Tetragonal Ca2ScNbO6 from first principles

This crystal was modelled from Sr2ScNbO6 (I4/m; itself made from SrTiO3 by substitution) by replacing Sr by Ca.

The geometry is from PBE (VASP, 520 eV cutoff) under symmetry constraints. Single-point runs followed with the hybrid HSE06 (VASP). Values from the machine-learned potential SevenNet-l3i5 follow a separate relaxation.

Computing times, on virtual CPUs of a shared server
Method | k-points | One run
PBE (VASP) | 6×6×6 | 3.4 min on 1 CPU
HSE06 (VASP) | 3×3×3 | 6.4 min on 4 CPUs
SevenNet-l3i5 | n/a | under 1 s on 1 CPU
One run is the wall time to compute the 10-atom cell from scratch, at fixed geometry with those k-points, plus any analysis of its bands, orbitals and charges, which differs between methods.

A machine-learned potential finds that this structure, once disturbed, distorts and gains at least 28 meV per atom.

The crystal is tetragonal, I4/m (No. 87), with a = 5.585 Å, c = 8.094 Å. Its sites are O 8h (0.313, 0.172, 0), 4e (0, 0, 0.245); Sc 2b (0, 0, 1/2); Ca 4d (0, 1/2, 1/4); Nb 2a (0, 0, 0). Ca has 8 O at 2.47 to 2.79 Å; Sc has 6 O at 2.07 to 2.11 Å; Nb has 6 O at 1.98 to 2.00 Å.

Method | Band gap (eV) | Formation energy (eV/atom) | Volume per atom (Å³)
PBE | 3.21 | −3.116 | 12.62
HSE06 | 4.74 | n/a | n/a
SevenNet-l3i5 | n/a | −3.043 | 12.76

In PBE the gap is direct; the valence edge is mainly O p; the conduction edge is mainly Nb d and Sc d. mBJ in the program VASP has no result, as it failed a test of convergence.

A sample of this composition has been made, with a cell that fits P21/c (Barnes et al., 2006).

At 0 K, SevenNet-l3i5 finds it unstable, with imaginary vibration at the zone centre (down to 156i cm⁻¹).